Relaxed structures: Mo3Si

One point defect at a time was put into Mo3Si: Si vacancy; H interstitial. The perfect cell has 32 atoms. Its lattice was held, and the atoms relaxed.

A neutral Si vacancy in Mo3Si (Pm-3n), 32-atom cell, relaxed in r2SCAN (VASP):
{"group": "Im-3", "cell": {"a": 9.782}, "sites": [["Mo", "24g", 0, 0.2473, 0.1241], ["Mo", "24g", 0, 0.2499, 0.3744], ["Si", "6b", 0, 0, 0.5], ["Si", "8c", 0.25, 0.25, 0.25]]}

A neutral H interstitial in Mo3Si (Pm-3n), 32-atom cell, relaxed in r2SCAN (VASP):
{"group": "R3", "cell": {"a": 13.834, "c": 8.472}, "sites": [["H", "3a", 0, 0, 0.707], ["Mo", "9b", 0.0004, 0.8717, 0.7517], ["Mo", "9b", 0.0005, 0.6253, 0.2507], ["Mo", "9b", 0.0417, 0.8328, 0.084], ["Mo", "9b", 0.0417, 0.3335, 0.0835], ["Mo", "9b", 0.0418, 0.2091, 0.5834], ["Mo", "9b", 0.1261, 0.0001, 0.249], ["Mo", "9b", 0.1662, 0.458, 0.584], ["Mo", "9b", 0.1667, 0.7081, 0.083], ["Si", "3a", 0, 0, 0.005], ["Si", "3a", 0, 0, 0.4864], ["Si", "9b", 0.0002, 0.5001, 0.0001], ["Si", "9b", 0.1668, 0.3338, 0.834]]}

A neutral H interstitial in Mo3Si (Pm-3n), 32-atom cell, relaxed in PBE (Quantum ESPRESSO):
{"group": "R3", "cell": {"a": 13.882, "c": 8.501}, "sites": [["H", "3a", 0, 0, 0.7086], ["Mo", "9b", 0.0004, 0.8715, 0.7517], ["Mo", "9b", 0.0005, 0.6253, 0.2506], ["Mo", "9b", 0.0417, 0.8327, 0.084], ["Mo", "9b", 0.0417, 0.3336, 0.0835], ["Mo", "9b", 0.0417, 0.209, 0.5833], ["Mo", "9b", 0.1262, 0.0001, 0.2489], ["Mo", "9b", 0.1662, 0.4579, 0.5839], ["Mo", "9b", 0.1666, 0.7081, 0.083], ["Si", "3a", 0, 0, 0.005], ["Si", "3a", 0, 0, 0.4859], ["Si", "9b", 0.0003, 0.5, 0.0001], ["Si", "9b", 0.1668, 0.3338, 0.8339]]}
